Tetragonal WTaAg2 from first principles

WTaAg2 was derived from WMoAg2 (P4/mmm; itself made from W by substitution) by replacing Mo by Ta.

Method
PBE: plane-wave DFT (VASP), gave the structure
PET-OMat-S: machine-learned potential, relaxed for itself

Computing times, on virtual CPUs of a shared server
Method | k-points | One run
PBE (VASP) | 7×7×13 | not given
r2SCAN (Quantum ESPRESSO) | 7×7×13 | 4.5 min on 2 CPUs
PET-OMat-S | n/a | under 1 s on 1 CPU
One run is the wall time to compute the 4-atom cell from scratch, at fixed geometry with those k-points, plus any analysis of its bands, orbitals and charges, which differs between methods.

A machine-learned potential finds that this structure, once disturbed, distorts and gains at least 367 meV per atom. The density of states is a broadened average over interpolated bands, and can be 20% or more from the value at the Fermi level itself. The Fermi velocity is from interpolated bands, which at times puts it 10 to 20% too low.

Structure
{"space_group": "P4/mmm (No. 123)", "abc_angstrom": [5.003, 5.003, 2.765], "angles": [90, 90, 90], "sites": [["Ta", "1b", 0, 0, 0.5], ["Ag", "2f", 0, 0.5, 0], ["W", "1d", 0.5, 0.5, 0.5]]}

Properties
Property | Method and value
Formation energy (eV/atom) | PBE gives 0.802, PET-OMat-S gives 0.813
Volume per atom (Å³) | PBE gives 17.30, PET-OMat-S gives 17.30
Density of states at E_F (states/eV per atom) | PBE gives 0.77
Highest phonon at Γ (cm⁻¹) | PBE gives 188, PET-OMat-S gives 185
Mean Fermi velocity (10⁵ m/s) | PBE gives 4.8

It has no band gap in PBE, and the states at the Fermi level are mainly W d and Ta d. The force field EAM has no result, as it relaxes the crystal to another structure.

Stability
At 0 K, PBE finds it unstable, with imaginary vibration at the zone centre (down to 66i cm⁻¹). In PBE it is unstable against its elements.